Relaxed structures: Sc4PSe2S

One point defect at a time was put into Sc4PSe2S: Se-on-S antisite; P-on-Se antisite (site 1 of 2); S interstitial. The perfect cell has 32 atoms. Its lattice was held, and the atoms relaxed.

A neutral Se-on-S antisite in Sc4PSe2S (P2/m), 32-atom cell, relaxed in r2SCAN:
{"group": "C2/m", "cell": {"a": 13.073, "b": 15.084, "c": 7.637, "beta": 124.79}, "sites": [["P", "8j", 0.2496, 0.1251, 0.0004], ["S", "2a", 0, 0, 0], ["S", "4g", 0, 0.2502, 0], ["Sc", "4i", 0.2438, 0, 0.225], ["Sc", "4i", 0.2489, 0, 0.7707], ["Sc", "8j", 0.0108, 0.1251, 0.7782], ["Sc", "8j", 0.0123, 0.3704, 0.769], ["Sc", "8j", 0.2425, 0.2498, 0.2228], ["Se", "2b", 0, 0.5, 0], ["Se", "2c", 0, 0, 0.5], ["Se", "2d", 0, 0.5, 0.5], ["Se", "4h", 0, 0.2467, 0.5], ["Se", "8j", 0.2496, 0.375, 0.4993]]}

A neutral Se-on-S antisite in Sc4PSe2S (P2/m), 32-atom cell, relaxed in PBEsol:
{"group": "C2/m", "cell": {"a": 12.901, "b": 14.894, "c": 7.549, "beta": 124.7}, "sites": [["P", "8j", 0.2496, 0.1251, 0.0003], ["S", "2a", 0, 0, 0], ["S", "4g", 0, 0.2501, 0], ["Sc", "4i", 0.2433, 0, 0.2259], ["Sc", "4i", 0.249, 0, 0.7694], ["Sc", "8j", 0.0096, 0.125, 0.7778], ["Sc", "8j", 0.0112, 0.3701, 0.7682], ["Sc", "8j", 0.2421, 0.2498, 0.2242], ["Se", "2b", 0, 0.5, 0], ["Se", "2c", 0, 0, 0.5], ["Se", "2d", 0, 0.5, 0.5], ["Se", "4h", 0, 0.2462, 0.5], ["Se", "8j", 0.2494, 0.3751, 0.499]]}

A neutral P-on-Se antisite (site 1 of 2) in Sc4PSe2S (P2/m), 32-atom cell, relaxed in r2SCAN:
{"group": "C2/m", "cell": {"a": 13.073, "b": 15.084, "c": 7.637, "beta": 124.79}, "sites": [["P", "2c", 0, 0, 0.5], ["P", "8j", 0.2494, 0.1251, 0.9982], ["S", "2a", 0, 0, 0], ["S", "2b", 0, 0.5, 0], ["S", "4g", 0, 0.2471, 0], ["Sc", "4i", 0.2445, 0, 0.7602], ["Sc", "4i", 0.2451, 0, 0.2239], ["Sc", "8j", 0.0094, 0.1198, 0.7593], ["Sc", "8j", 0.0116, 0.3758, 0.7779], ["Sc", "8j", 0.2424, 0.2502, 0.223], ["Se", "2d", 0, 0.5, 0.5], ["Se", "4h", 0, 0.2518, 0.5], ["Se", "8j", 0.2486, 0.3746, 0.5002]]}

A neutral P-on-Se antisite (site 1 of 2) in Sc4PSe2S (P2/m), 32-atom cell, relaxed in PBEsol:
{"group": "C2/m", "cell": {"a": 12.901, "b": 14.894, "c": 7.549, "beta": 124.7}, "sites": [["P", "2c", 0, 0, 0.5], ["P", "8j", 0.2494, 0.125, 0.9983], ["S", "2a", 0, 0, 0], ["S", "2b", 0, 0.5, 0], ["S", "4g", 0, 0.2468, 0], ["Sc", "4i", 0.2445, 0, 0.2253], ["Sc", "4i", 0.2459, 0, 0.7604], ["Sc", "8j", 0.0084, 0.1203, 0.7602], ["Sc", "8j", 0.0106, 0.3755, 0.7779], ["Sc", "8j", 0.2421, 0.2502, 0.2241], ["Se", "2d", 0, 0.5, 0.5], ["Se", "4h", 0, 0.2518, 0.5], ["Se", "8j", 0.2486, 0.3745, 0.5]]}

A neutral S interstitial in Sc4PSe2S (P2/m), 32-atom cell, relaxed in r2SCAN:
33
Lattice="-4.3593 0 -6.2704 6.5364 7.5421 -0.002 6.5364 -7.5421 -0.002" pbc="T T T"
P 2.166 -3.721 -6.242
P 2.166 -0.05 -6.242
S -1.093 1.856 -6.213
S 5.444 1.915 -6.215
Sc 3.156 5.657 -4.951
Sc 3.224 -5.605 -4.865
Sc 3.336 -1.886 -4.867
Sc 6.566 0.023 -4.87
Sc 3.224 1.834 -4.865
Sc 0.03 3.748 -4.868
Sc 0.021 -3.734 -4.83
Sc 0.021 -0.038 -4.83
S 5.32 5.657 -3.923
Se 4.42 -3.752 -3.169
Se 7.688 -1.886 -3.167
Se 4.42 -0.019 -3.169
Se 1.04 1.87 -3.15
Se 7.576 1.901 -3.152
Se 1.431 -1.886 -3.062
Se 10.685 0.382 -2.946
Se 4.149 3.389 -2.944
Sc 5.561 -1.886 -1.501
Sc 5.48 5.657 -1.487
Sc 5.48 -5.576 -1.37
Sc 8.651 -3.799 -1.364
Sc 8.651 0.028 -1.364
Sc 2.159 0.077 -1.438
Sc 5.48 1.805 -1.37
Sc 8.695 3.694 -1.44
S 3.335 -1.886 -0.371
P 6.53 -7.516 -0.035
S 9.854 -1.886 -0.032
P 6.53 3.745 -0.035

A neutral S interstitial in Sc4PSe2S (P2/m), 32-atom cell, relaxed in PBEsol:
33
Lattice="-4.3007 0 -6.204 6.4505 7.447 -0.0034 6.4505 -7.447 -0.0034" pbc="T T T"
P 2.136 -3.67 -6.179
P 2.136 -0.054 -6.179
S -1.076 1.851 -6.157
S 5.375 1.873 -6.16
Sc 3.129 5.585 -4.901
Sc 3.19 -5.53 -4.817
Sc 0.013 -3.714 -4.787
Sc 3.304 -1.862 -4.811
Sc 0.013 -0.01 -4.787
Sc 6.469 0.014 -4.817
Sc 3.19 1.806 -4.817
Sc 0.019 3.71 -4.813
S 5.271 5.585 -3.876
Se 4.348 -3.711 -3.129
Se 7.585 -1.862 -3.133
Se 4.348 -0.013 -3.129
Se 1.034 1.86 -3.115
Se 7.485 1.863 -3.118
Se 1.409 -1.862 -3.025
Se 10.559 0.353 -2.94
Se 4.108 3.371 -2.937
Sc 5.47 -1.862 -1.49
Sc 5.407 5.585 -1.46
Sc 5.4 -5.503 -1.364
Sc 8.547 -3.739 -1.352
Sc 8.547 0.016 -1.352
Sc 2.14 0.085 -1.419
Sc 5.4 1.78 -1.364
Sc 8.59 3.639 -1.422
S 3.276 -1.862 -0.339
P 6.442 -7.415 -0.034
S 9.725 -1.862 -0.032
P 6.442 3.692 -0.034
